Relaxed structures: LaCeBr6

The amount of S in LaCeBr6 was varied, by putting it in place of one Br atom (next to 8 Br, 1 Ce and 2 La) in cells of 24, 16 and 8 atoms. In each cell the atoms and the lattice relaxed.

S substituting for Br (next to 8 Br, 1 Ce and 2 La) in LaCeBr6 (P-6), 16.7% S, spin-polarized, relaxed in PBE (VASP):
8
Lattice="0 0 4.4639 -4.1241 6.9535 0 -3.7885 -6.7604 0" pbc="T T T"
La -4.069 -2.186 0
Br -5.243 0.791 0
Br -1.943 2 0
Br -4.813 4.385 0
Br -2.937 -4.108 2.232
S -5.969 -2.21 2.232
Br -2.766 -0.468 2.232
Ce -3.911 2.568 2.232
